Relaxed structures: SnGeSb4Te8

A uniaxial stress strained SnGeSb4Te8 along [001]. Positive strain is tensile. Indices refer to the conventional cell of the ordered crystal (Cm). The atoms and the rest of the lattice relaxed, so that the only stress is the imposed one.

SnGeSb4Te8 (Cm), -2% uniaxial strain along [001], relaxed in PBE (VASP):
{"group": "Cm", "cell": {"a": 13.936, "b": 6.163, "c": 12.196, "beta": 114.56}, "sites": [["Ge", "2a", 0.0235, 0, 0.013], ["Sb", "2a", 0.0172, 0.5, 0.2683], ["Sb", "2a", 0.0194, 0.5, 0.7705], ["Sb", "2a", 0.2416, 0.5, 0.1326], ["Sb", "2a", 0.2476, 0.5, 0.637], ["Sn", "2a", 0.0205, 0, 0.5104], ["Te", "2a", 0.2372, 0, 0.0909], ["Te", "2a", 0.2416, 0.5, 0.3688], ["Te", "2a", 0.244, 0.5, 0.871], ["Te", "2a", 0.2489, 0, 0.5983], ["Te", "2a", 0.4833, 0.5, 0.2363], ["Te", "2a", 0.4852, 0.5, 0.7507], ["Te", "2a", 0.4943, 0, 0.5007], ["Te", "2a", 0.4957, 0, 0.0015]]}

SnGeSb4Te8 (Cm), -1% uniaxial strain along [001], relaxed in PBE (VASP):
{"group": "Cm", "cell": {"a": 13.91, "b": 6.157, "c": 12.32, "beta": 114.48}, "sites": [["Ge", "2a", 0.023, 0, 0.0136], ["Sb", "2a", 0.0168, 0.5, 0.2701], ["Sb", "2a", 0.0191, 0.5, 0.7725], ["Sb", "2a", 0.242, 0.5, 0.1334], ["Sb", "2a", 0.248, 0.5, 0.638], ["Sn", "2a", 0.02, 0, 0.5105], ["Te", "2a", 0.237, 0, 0.0906], ["Te", "2a", 0.2414, 0.5, 0.3669], ["Te", "2a", 0.244, 0.5, 0.8695], ["Te", "2a", 0.2488, 0, 0.598], ["Te", "2a", 0.4843, 0.5, 0.2361], ["Te", "2a", 0.486, 0.5, 0.7502], ["Te", "2a", 0.494, 0, 0.4997], ["Te", "2a", 0.4955, 0, 0.0008]]}

SnGeSb4Te8 (Cm), +1% uniaxial strain along [001], relaxed in PBE (VASP):
{"group": "Cm", "cell": {"a": 13.83, "b": 6.151, "c": 12.569, "beta": 114.27}, "sites": [["Ge", "2a", 0.0219, 0, 0.0165], ["Sb", "2a", 0.0157, 0.5, 0.2739], ["Sb", "2a", 0.0185, 0.5, 0.7778], ["Sb", "2a", 0.2433, 0.5, 0.1351], ["Sb", "2a", 0.2492, 0.5, 0.6403], ["Sn", "2a", 0.0191, 0, 0.5122], ["Te", "2a", 0.2368, 0, 0.0911], ["Te", "2a", 0.2416, 0.5, 0.363], ["Te", "2a", 0.2446, 0.5, 0.8667], ["Te", "2a", 0.2492, 0, 0.5981], ["Te", "2a", 0.4863, 0.5, 0.2349], ["Te", "2a", 0.4878, 0.5, 0.7482], ["Te", "2a", 0.4922, 0, 0.4945], ["Te", "2a", 0.494, 0, 0.9978]]}

SnGeSb4Te8 (Cm), +2% uniaxial strain along [001], relaxed in PBE (VASP):
{"group": "Cm", "cell": {"a": 13.78, "b": 6.149, "c": 12.694, "beta": 114.12}, "sites": [["Ge", "2a", 0.0212, 0, 0.0189], ["Sb", "2a", 0.0151, 0.5, 0.2749], ["Sb", "2a", 0.018, 0.5, 0.78], ["Sb", "2a", 0.2439, 0.5, 0.1358], ["Sb", "2a", 0.2497, 0.5, 0.6414], ["Sn", "2a", 0.0187, 0, 0.514], ["Te", "2a", 0.2367, 0, 0.0915], ["Te", "2a", 0.2418, 0.5, 0.3608], ["Te", "2a", 0.245, 0.5, 0.8651], ["Te", "2a", 0.2495, 0, 0.5983], ["Te", "2a", 0.4873, 0.5, 0.2342], ["Te", "2a", 0.4889, 0.5, 0.7471], ["Te", "2a", 0.4912, 0, 0.4916], ["Te", "2a", 0.4931, 0, 0.9964]]}

SnGeSb4Te8 (Cm), +2% uniaxial strain along [001], other dimensions held, relaxed in PBE (VASP):
{"group": "Cm", "cell": {"a": 13.922, "b": 6.153, "c": 12.693, "beta": 114.82}, "sites": [["Ge", "2a", 0.0218, 0, 0.0173], ["Sb", "2a", 0.0161, 0.5, 0.2744], ["Sb", "2a", 0.0186, 0.5, 0.779], ["Sb", "2a", 0.2438, 0.5, 0.1368], ["Sb", "2a", 0.2494, 0.5, 0.6422], ["Sn", "2a", 0.0188, 0, 0.5127], ["Te", "2a", 0.2361, 0, 0.0925], ["Te", "2a", 0.2417, 0.5, 0.3625], ["Te", "2a", 0.2444, 0.5, 0.8664], ["Te", "2a", 0.2486, 0, 0.599], ["Te", "2a", 0.4863, 0.5, 0.2338], ["Te", "2a", 0.4876, 0.5, 0.7469], ["Te", "2a", 0.4923, 0, 0.491], ["Te", "2a", 0.4945, 0, 0.9956]]}
